Relaxed structures: LiTa2S4

Sheets with different numbers of (0001) layers were taken from layered LiTa2S4, stacked as in the bulk. Indices refer to the conventional cell of the ordered crystal (P-3m1). Each sheet stands free in vacuum, and its atoms and in-plane lattice relaxed.

LiTa2S4 (P-3m1), relaxed in PBE+D3(BJ) (GPAW):
{"group": "P-3m1", "cell": {"a": 3.315, "c": 12.164}, "sites": [["Li", "1b", 0, 0, 0.5], ["S", "2d", "1/3", "2/3", 0.1116], ["S", "2d", "1/3", "2/3", 0.369], ["Ta", "2c", 0, 0, 0.2378]]}

A sheet of LiTa2S4 (P-3m1), 1 layer, relaxed in PBE+D3(BJ) (GPAW):
7
Lattice="3.3208 0 0 -1.6604 2.8759 0 0 0 22.42" pbc="T T F"
S 1.66 0.959 6.478
Ta 0 0 8.02
S 1.66 0.959 9.612
Li 0 0 11.21
S 0 1.917 12.808
Ta 0 0 14.4
S 0 1.917 15.942

A sheet of LiTa2S4 (P-3m1), 2 layers, relaxed in PBE+D3(BJ) (GPAW):
14
Lattice="3.3184 0 0 -1.6592 2.8738 0 0 0 34.5656" pbc="T T F"
S 1.659 0.958 6.471
Ta 0 0 8.014
S 1.659 0.958 9.606
Li 0 0 11.201
S 0 1.916 12.797
Ta 0 0 14.392
S 0 1.916 15.927
S 1.659 0.958 18.639
Ta 0 0 20.174
S 1.659 0.958 21.768
Li 0 0 23.364
S 0 1.916 24.959
Ta 0 0 26.551
S 0 1.916 28.094
